Relaxed structures: VO2

Biaxial strain was applied to VO2 in the (010) plane. Positive strain is tensile. The atoms and the rest of the lattice relaxed, so that the only stress is the imposed one.

VO2 (Pnma), spin-polarized, relaxed in r2SCAN:
{"group": "Pnma", "cell": {"a": 9.285, "b": 2.835, "c": 4.808}, "sites": [["O", "4c", 0.022, 0.75, 0.2127], ["O", "4c", 0.2328, 0.75, 0.8805], ["V", "4c", 0.1371, 0.25, 0.0934]]}

VO2 (Pnma), -0.8% biaxial strain in the (010) plane, spin-polarized, relaxed in r2SCAN:
{"group": "Pnma", "cell": {"a": 9.207, "b": 2.839, "c": 4.769}, "sites": [["O", "4c", 0.0183, 0.75, 0.2167], ["O", "4c", 0.2346, 0.75, 0.8922], ["V", "4c", 0.1358, 0.25, 0.1024]]}

VO2 (Pnma), -0.8% biaxial strain in the (010) plane, spin-polarized, relaxed in PBEsol:
{"group": "Pnma", "cell": {"a": 9.184, "b": 2.817, "c": 4.764}, "sites": [["O", "4c", 0.0188, 0.75, 0.2169], ["O", "4c", 0.2333, 0.75, 0.8817], ["V", "4c", 0.1359, 0.25, 0.0925]]}

VO2 (Pnma), -1.6% biaxial strain in the (010) plane, spin-polarized, relaxed in r2SCAN:
{"group": "Pnma", "cell": {"a": 9.133, "b": 2.844, "c": 4.731}, "sites": [["O", "4c", 0.015, 0.75, 0.22], ["O", "4c", 0.2361, 0.75, 0.9025], ["V", "4c", 0.1346, 0.25, 0.1102]]}

VO2 (Pnma), -1.6% biaxial strain in the (010) plane, spin-polarized, relaxed in PBEsol:
{"group": "Pnma", "cell": {"a": 9.11, "b": 2.823, "c": 4.726}, "sites": [["O", "4c", 0.0154, 0.75, 0.2204], ["O", "4c", 0.2353, 0.75, 0.8931], ["V", "4c", 0.1346, 0.25, 0.1002]]}

VO2 (Pnma), -2.4% biaxial strain in the (010) plane, spin-polarized, relaxed in r2SCAN:
{"group": "Pnma", "cell": {"a": 9.058, "b": 2.851, "c": 4.693}, "sites": [["O", "4c", 0.012, 0.75, 0.2229], ["O", "4c", 0.2374, 0.75, 0.9118], ["V", "4c", 0.1334, 0.25, 0.1174]]}

VO2 (Pnma), -2.4% biaxial strain in the (010) plane, spin-polarized, relaxed in PBEsol:
{"group": "Pnma", "cell": {"a": 9.036, "b": 2.83, "c": 4.687}, "sites": [["O", "4c", 0.0124, 0.75, 0.2236], ["O", "4c", 0.2368, 0.75, 0.9036], ["V", "4c", 0.1334, 0.25, 0.1079]]}

VO2 (Pnma), -2.4% biaxial strain in the (010) plane, other dimensions held, spin-polarized, relaxed in r2SCAN:
{"group": "Pnma", "cell": {"a": 9.058, "b": 2.835, "c": 4.693}, "sites": [["O", "4c", 0.011, 0.75, 0.2236], ["O", "4c", 0.2376, 0.75, 0.9135], ["V", "4c", 0.1333, 0.25, 0.1187]]}

VO2 (Pnma), -2.4% biaxial strain in the (010) plane, other dimensions held, spin-polarized, relaxed in PBEsol:
{"group": "Pnma", "cell": {"a": 9.036, "b": 2.811, "c": 4.687}, "sites": [["O", "4c", 0.0111, 0.75, 0.2245], ["O", "4c", 0.2373, 0.75, 0.9063], ["V", "4c", 0.1332, 0.25, 0.1099]]}
